Computed properties of SrTa2SO5 (Cm)

SrTa2SO5 was modelled from SrTa2O6 (P-31m) by replacing 16.7% of the O by S in an ordered pattern.

How was it computed?
r2SCAN: meta-GGA DFT (our DFT code), gave the structure
HSE06: hybrid DFT (VASP), relaxed for itself
PBEsol: plane-wave DFT (our DFT code), relaxed for itself

Computing times, on virtual CPUs of a shared Intel Xeon server
Method | k-points | One run
r2SCAN (our DFT code) | 6×6×5 | 3 min on 1 CPU
PBEsol (our DFT code) | 6×6×5 | 1.9 min on 1 CPU
HSE06 (VASP) | 3×3×3 | not given
One run is the wall time to compute the 9-atom cell from scratch, at fixed geometry with those k-points, plus any analysis of its bands, orbitals and charges, which differs between methods. Semilocal runs correct the energies, forces and stresses of HSE06 (VASP) for a coarse k-mesh, and a single run's time leaves them out.

The formation energy's elemental references include the S8 molecule. The HSE06 k-mesh is coarse, which can put its gap about 0.05 eV off.

Where are the atoms?
The crystal is monoclinic (Cm). Its primitive cell in POSCAR format:
SrTa2SO5
1.0
5.3924 0 0.3637
-2.6962 4.7419 -0.1818
0.3653 0 5.6124
S O Sr Ta
1 5 1 2
Direct
0.3967 0 0.2214
0.5917 0 0.6812
0.0366 0.3731 0.3271
0.9836 0.6143 0.714
0.6635 0.6269 0.3271
0.3693 0.3857 0.714
0.9315 0 0.9855
0.3395 0.6519 0.5147
0.6876 0.3481 0.5147

What is known of its stability?
At 0 K, r2SCAN finds no imaginary vibration at the zone centre, though the machine-learned potential MACE-MPA-0 finds it unstable, with imaginary vibration at the zone centre (down to 27i cm⁻¹).

What does the calculation predict?
Property | r2SCAN | HSE06 | PBEsol
Band gap (eV) | 3.75 | 4.58 | 3.27
Formation energy (eV/atom) | −2.942 | −2.817 | −2.740
Volume per atom (Å³) | 15.88 | 15.98 | 15.62
Mean static permittivity | 17.7 | n/a | 18.8
Bulk modulus (GPa) | n/a | n/a | 82
Long-wavelength refractive index | 2.07 | n/a | 2.17

In r2SCAN the gap is nearly direct; the valence edge is mainly S p and O p; the conduction edge is mainly Ta d.